Relaxed structures: PdS

One point defect at a time was put into strained PdS: Pd vacancy; S vacancy; O interstitial. The perfect cell has 36 atoms. Its lattice was held, and the atoms relaxed.

PdS (P-3m1), under +2% of biaxial strain in the (0001) plane, relaxed in PBEsol (VASP):
{"group": "P-3m1", "cell": {"a": 3.658, "c": 5.534}, "sites": [["Pd", "1a", 0, 0, 0], ["Pd", "1b", 0, 0, 0.5], ["S", "2d", "1/3", "2/3", 0.7498]]}

A neutral Pd vacancy in PdS (P-3m1), under +2% of biaxial strain in the (0001) plane, 36-atom cell, relaxed in PBEsol (VASP):
{"group": "R-3m", "cell": {"a": 10.975, "c": 16.602}, "sites": [["Pd", "3b", 0, 0, 0.5], ["Pd", "6c", 0, 0, 0.1575], ["Pd", "6c", 0, 0, 0.3317], ["Pd", "18f", 0, 0.327, 0], ["Pd", "18g", 0, 0.34, 0.5], ["S", "18h", 0.109, 0.5545, 0.2466], ["S", "18h", 0.1095, 0.5547, 0.5817], ["S", "18h", 0.1097, 0.2194, 0.2499]]}

A neutral S vacancy in PdS (P-3m1), under +2% of biaxial strain in the (0001) plane, 36-atom cell, relaxed in PBEsol (VASP):
{"group": "R3m", "cell": {"a": 10.975, "c": 16.602}, "sites": [["Pd", "9b", 0.185, 0.0925, 0.6117], ["Pd", "9b", 0.1885, 0.0942, 0.95], ["Pd", "9b", 0.1936, 0.0968, 0.1099], ["Pd", "9b", 0.219, 0.438, 0.9417], ["Pd", "9b", 0.2199, 0.4397, 0.1086], ["Pd", "9b", 0.22, 0.4401, 0.4469], ["S", "3a", 0, 0, 0.3475], ["S", "3a", 0, 0, 0.712], ["S", "9b", 0.1051, 0.2103, 0.5145], ["S", "9b", 0.1065, 0.2131, 0.8673], ["S", "9b", 0.1068, 0.2137, 0.1947], ["S", "18c", 0.0149, 0.3447, 0.6961]]}

A neutral O interstitial in PdS (P-3m1), under +2% of biaxial strain in the (0001) plane, 36-atom cell, relaxed in PBEsol (VASP):
37
Lattice="5.4876 3.1683 5.534 0 6.3366 -5.534 -5.4876 3.1683 5.534" pbc="T T T"
Pd 0.119 6.372 -5.347
Pd -0.705 6.343 -2.773
S 0.055 8.481 -1.608
S 2.04 5.343 -1.451
S 0.046 2.139 -1.262
S 3.648 8.427 -1.332
S -1.96 5.224 -1.166
S -3.773 8.363 -1.166
Pd 0.261 6.437 -0.228
Pd 1.695 9.427 -0.036
Pd -1.739 3.254 0.187
S 0.217 4.339 1.165
S -1.277 7.711 1.175
O -2.624 6.934 1.3
S 1.928 7.396 1.449
Pd 1.824 3.165 2.719
Pd 0.123 6.294 2.688
Pd -1.804 9.633 2.688
Pd -2.177 2.554 2.761
Pd 1.877 9.532 2.753
Pd -3.852 6.225 2.873
Pd 3.672 6.389 2.953
S -1.67 5.432 4.083
S -0.087 8.398 4.102
S 1.805 5.282 4.202
Pd -1.612 3.344 5.306
Pd -3.303 6.542 5.488
Pd 1.494 9.312 5.451
Pd 0.004 6.401 5.591
Pd -1.771 9.476 5.591
S 3.592 4.186 6.55
S -3.451 4.355 6.699
S 0.052 4.309 6.983
S 1.811 7.285 7.068
S -0.102 10.599 7.068
S -1.725 7.453 7.215
Pd 0.052 6.323 8.487
